Fe2Co7Pt (P3m1)

Fe2Co7Pt was built from Fe2Co7Ni (P3m1; itself made from Co by substitution) by replacing Ni by Pt.

VASP relaxed the cell in PBE, with PBE PAW potentials (Fe, Co, Pt), a 500 eV cutoff, Gaussian smearing of 0.1 eV. That geometry also served for r2SCAN (VASP). A copy was also relaxed with the machine-learned potential PET-OMat-S.

Computing times, on virtual CPUs of a shared server
Method | k-points | One run
PBE (VASP) | 14×14×2 | 2.3 min on 16 CPUs
r2SCAN (VASP) | 14×14×2 | 16 min on 12 CPUs
PET-OMat-S | n/a | under 1 s on 1 CPU
One run is the wall time to compute the 10-atom cell from scratch, at fixed geometry with those k-points, plus any analysis of its bands, orbitals and charges, which differs between methods.

The density of states is a broadened average over interpolated bands, and can be 20% or more from the value at the Fermi level itself. The spins were started parallel, and another order may lie lower.

Property | PBE | PET-OMat-S | r2SCAN
Formation energy (eV/atom) | 0.068 | 0.051 | n/a
Spin moment per atom (μB) | 1.68 | n/a | 1.84
Volume per atom (Å³) | 11.72 | 11.68 | n/a
Bulk modulus (GPa) | n/a | 160 | n/a
Density of states at E_F (states/eV per atom) | 1.07 | n/a | 0.83

It has no band gap in PBE, and the states at the Fermi level are mainly Co d and Fe d. Local-orbital PBEsol in the program CP2K has no result, as it didn't converge within the allowed steps.

At 0 K, PET-OMat-S finds no imaginary vibration at the zone centre. In PBE it is unstable against its elements.

The crystal is trigonal (P3m1). Its primitive cell in fractional coordinates:
a, b, c = 2.563, 2.563, 20.611 Å; α, β, γ = 90°, 90°, 120°
Fe 0 0 0.3501
Fe 0.6667 0.3333 0.6467
Co 0.6667 0.3333 0.0602
Co 0 0 0.1544
Co 0.6667 0.3333 0.2509
Co 0.6667 0.3333 0.4508
Co 0 0 0.5458
Co 0 0 0.748
Co 0.6667 0.3333 0.8421
Pt 0 0 0.951